Relaxed structures: Zn2SeTe

One point defect at a time was put into Zn2SeTe: Se-on-Zn antisite (next to 1 Se and 3 Te); Te vacancy; Se interstitial. The perfect cell has 36 atoms. Its lattice was held, and the atoms relaxed.

A neutral Se-on-Zn antisite (next to 1 Se and 3 Te) in Zn2SeTe (P3m1), 36-atom cell, relaxed in PBE:
36
Lattice="-6.3146 -3.6457 -6.9127 0 7.2914 -6.9127 6.3146 -3.6457 -6.9127" pbc="T T T"
Zn 0 -2.209 -17.33
Zn -2.148 1.22 -17.306
Zn 2.149 1.22 -17.306
Te 0 -2.592 -14.776
Te -2.091 1.178 -14.664
Te 2.092 1.178 -14.664
Zn -1.979 -1.281 -13.781
Zn 1.98 -1.281 -13.781
Zn -4.187 2.392 -13.726
Zn 0 2.447 -13.725
Zn 4.188 2.392 -13.726
Se 0 -5.688 -13.375
Se -2.096 -1.18 -11.275
Se 2.097 -1.18 -11.275
Se -4.177 2.498 -11.262
Se 4.178 2.498 -11.262
Se 0 2.463 -11.241
Se 0 -4.817 -10.884
Zn -4.247 -2.355 -10.626
Zn 4.248 -2.355 -10.626
Zn 0 -2.328 -10.461
Zn -2.107 1.243 -10.497
Zn 2.108 1.243 -10.497
Zn 0 4.892 -10.498
Te -4.085 -2.512 -7.921
Te 4.086 -2.512 -7.921
Te 0 -2.396 -7.777
Te -2.122 1.259 -7.821
Te 2.123 1.259 -7.821
Te 0 4.894 -7.827
Zn -2.098 -1.137 -6.795
Zn 2.099 -1.137 -6.795
Zn 0 2.455 -6.846
Se 0 2.542 -4.37
Se -2.109 -1.175 -4.327
Se 2.11 -1.175 -4.327

A neutral Te vacancy in Zn2SeTe (P3m1), 36-atom cell, relaxed in PBE:
{"group": "R3m", "cell": {"a": 12.629, "c": 20.738}, "sites": [["Se", "9b", 0.1076, 0.2152, 0.653], ["Se", "9b", 0.1081, 0.5541, 0.6539], ["Se", "9b", 0.1092, 0.5546, 0.9839], ["Te", "3a", 0, 0, 0.1532], ["Te", "3a", 0, 0, 0.4811], ["Te", "18c", 0.0032, 0.3202, 0.8182], ["Zn", "3a", 0, 0, 0.2829], ["Zn", "3a", 0, 0, 0.6084], ["Zn", "3a", 0, 0, 0.9821], ["Zn", "9b", 0.078, 0.1559, 0.773], ["Zn", "9b", 0.106, 0.553, 0.7751], ["Zn", "9b", 0.1073, 0.5536, 0.1051], ["Zn", "18c", 0.0013, 0.3285, 0.6135]]}

A neutral Se interstitial in Zn2SeTe (P3m1), 36-atom cell, relaxed in PBE:
37
Lattice="-6.3146 -3.6457 -6.9127 0 7.2914 -6.9127 6.3146 -3.6457 -6.9127" pbc="T T T"
Zn 0.115 -2.21 -17.265
Zn 2.102 1.103 -17.321
Zn -1.99 1.187 -17.324
Te -2.014 1.197 -14.653
Te 0.084 -2.433 -14.641
Te 2.18 1.18 -14.642
Zn 0.089 -4.889 -13.694
Zn -2.041 -1.238 -13.677
Zn -4.107 2.435 -13.688
Zn 0.087 2.405 -13.655
Zn 4.241 2.489 -13.674
Zn 2.191 -1.24 -13.612
Se 0.072 -4.895 -11.195
Se -2.005 -1.274 -11.193
Se 0.083 2.341 -11.182
Se -4.101 2.392 -11.213
Se 4.238 2.486 -11.192
Se 2.187 -1.317 -11.137
Zn 0.064 4.789 -10.554
Zn 0.092 -2.462 -10.418
Zn -2.033 1.149 -10.43
Zn 2.213 1.147 -10.405
Zn 4.173 -2.769 -10.307
Zn -3.907 -2.62 -10.311
Te 0.064 5.133 -7.951
Te -2.045 1.215 -7.79
Te 0.08 -2.453 -7.736
Te -4.074 -2.413 -7.704
Te 4.236 -2.37 -7.721
Te 2.125 1.278 -7.741
Zn 0.005 2.699 -7.111
Zn -1.985 -1.189 -6.742
Zn 2.13 -1.153 -6.749
Se -0.718 3.253 -4.79
Se 0.178 1.078 -4.381
Se -2.153 -1.449 -4.298
Se 2.248 -1.367 -4.296
